Computed properties of Ca3Mg3La4 (P2/m)

This crystal was derived from Ca3La2 (R-3m) by replacing 50% of the Ca by Mg in an ordered pattern.

The DFT code relaxed the cell in PBEsol, with the DFT code's soft PAW datasets, plane waves to 420 eV, Gaussian smearing of 0.1 eV. A copy was also relaxed with the hybrid HSE06 and the hybrid HISS.

Computing times, on virtual CPUs of a shared Intel Xeon server
Method | k-points | One run
PBEsol | 13×8×3 | 2.3 min on 2 CPUs
r2SCAN | 13×8×3 | 2.5 min on 2 CPUs
HSE06 | 12×8×3 | 2.1 min on 16 CPUs
HISS | 12×8×3 | 2.2 min on 16 CPUs
One run is the wall time to compute the 10-atom cell from scratch, at fixed geometry with those k-points, plus any analysis of its bands, orbitals and charges, which differs between methods.

The cell's proportions changed by 30% as it relaxed. HSE06 tends to make a metal's bands too wide and its moments too large, so a GGA is often nearer to measurement. HISS tends to make a metal's bands too wide and its moments too large, so a GGA is often nearer to measurement. HISS is a doubly range-separated hybrid on PBE, with exact exchange only at middle range. The density of states is a broadened average over interpolated bands, and can be 20% or more from the value at the Fermi level itself. The k-mesh alone changes the proportions of a cell here by 27.3%, so axial ratios and single lattice constants are uncertain by about that much.

The crystal is monoclinic (P2/m). Its primitive cell in extended XYZ format, in Å:
10
Lattice="3.7612 0 0 0 -5.7188 -0.7382 0 0.1621 -14.8977" pbc="T T T"
Ca 0 0 0
Ca 0 -2.95 -12.43
Ca 0 -2.606 -3.206
Mg 1.881 -2.859 -0.369
Mg 1.881 -0.056 -12.081
Mg 1.881 -5.5 -3.555
La 0 -4.889 -6.313
La 1.881 -1.84 -6.427
La 0 -0.667 -9.323
La 1.881 -3.717 -9.209

Formation energy (eV/atom): PBEsol gives −0.023, HSE06 gives −0.028
Volume per atom (Å³): PBEsol gives 32.09, HSE06 gives 35.23, HISS gives 36.01
Density of states within 0.4 eV of E_F (states/eV per atom): PBEsol gives 1.14, HSE06 gives 0.96, HISS gives 0.94

It has no band gap in PBEsol. It has none in HSE06 or HISS either.

At 0 K, PBEsol finds no imaginary vibration at the zone centre. r2SCAN in a DFT program and the machine-learned potential PET-MAD-S 1.6 relax the crystal into a higher symmetry, or very nearly so.